Relaxed structures: Tl3AsSe2S

One point defect at a time was put into Tl3AsSe2S: Se vacancy; S-on-Se antisite; As vacancy. The perfect cell has 28 atoms. Its lattice was held, and the atoms relaxed.

A neutral Se vacancy in Tl3AsSe2S (Cm), 28-atom cell, relaxed in PBE:
27
Lattice="0 10.0793 0 -8.36 -5.0396 -3.4027 -8.7692 0 6.7691" pbc="T T T"
S -7.482 0.098 -2.766
Tl -7.505 -2.87 -2.3
Se -4.561 -1.867 -1.669
Se -4.513 2.004 -1.713
Tl -7.581 3.193 -1.748
Tl -8.9 0.102 -0.134
S -12.089 4.88 0.166
As -9.82 5.163 0.218
Tl -2.599 0.052 0.344
As -3.447 4.874 0.372
S -5.636 4.938 0.894
Tl -12.024 1.982 1.052
Tl -5.554 7.99 1.279
Tl -11.518 -2.499 1.382
Tl -5.588 1.948 1.411
Se -9.089 3.2 1.483
Se -2.524 6.875 1.461
Se -2.554 3.078 1.76
Tl -13.27 5.025 3.062
Tl -7.343 4.877 3.489
As -7.754 0.03 3.762
As -13.996 0.068 3.763
S -9.974 0.053 4.16
Tl -10.205 2.934 4.591
Se -6.893 2.039 4.903
Tl -10.12 7.201 4.993
Se -7.064 8.302 5.222

A neutral S-on-Se antisite in Tl3AsSe2S (Cm), 28-atom cell, relaxed in PBE:
28
Lattice="0 10.0793 0 -8.36 -5.0396 -3.4027 -8.7692 0 6.7691" pbc="T T T"
S -7.565 0.015 -2.646
Tl -7.615 -2.954 -2.148
Tl -7.607 2.986 -2.131
Se -4.545 -1.917 -1.769
Se -4.56 1.924 -1.747
Tl -9.045 -0.001 0.026
Tl -2.655 -0.008 0.014
As -3.34 5.032 0.358
As -9.684 5.109 0.395
S -5.578 5.011 0.725
S -11.931 5.056 0.753
Tl -5.652 7.972 1.245
Tl -11.937 -2.076 1.275
Tl -5.618 2.049 1.278
Tl -11.995 2.094 1.273
Se -8.917 3.116 1.601
Se -2.56 3.103 1.624
S -9.001 6.857 1.667
Se -2.592 6.952 1.66
Tl -7.072 5.042 3.387
Tl -13.427 5.052 3.409
As -14.101 0.01 3.731
As -7.711 0.022 3.731
S -9.946 0.001 4.103
Tl -10.009 2.97 4.612
Tl -9.98 7.103 4.607
Se -6.95 1.943 5.027
Se -6.944 8.168 4.997

A neutral As vacancy in Tl3AsSe2S (Cm), 28-atom cell, spin-polarized, relaxed in PBE:
27
Lattice="0 10.0793 0 -8.36 -5.0396 -3.4027 -8.7692 0 6.7691" pbc="T T T"
S -7.668 0 -2.802
Tl -7.626 -3.036 -2.198
Tl -7.626 3.036 -2.198
Se -4.678 -1.945 -1.798
Se -4.678 1.945 -1.798
Tl -9.074 0 -0.082
Tl -2.839 0 0.077
As -3.463 5.04 0.465
S -5.719 5.04 0.707
S -10.057 5.04 0.766
Tl -5.777 2.096 1.254
Tl -5.777 7.984 1.254
Tl -11.92 -1.804 1.509
Tl -11.92 1.804 1.509
Se -9.082 3.211 1.672
Se -9.082 6.868 1.672
Se -2.76 3.108 1.795
Se -2.76 6.971 1.795
Tl -13.174 5.04 2.839
Tl -7.044 5.04 3.497
As -7.857 0 3.625
As -14.191 0 3.689
S -10.061 0 4.156
Tl -10.055 2.991 4.79
Tl -10.055 7.089 4.79
Se -6.942 1.901 4.864
Se -6.942 8.179 4.864
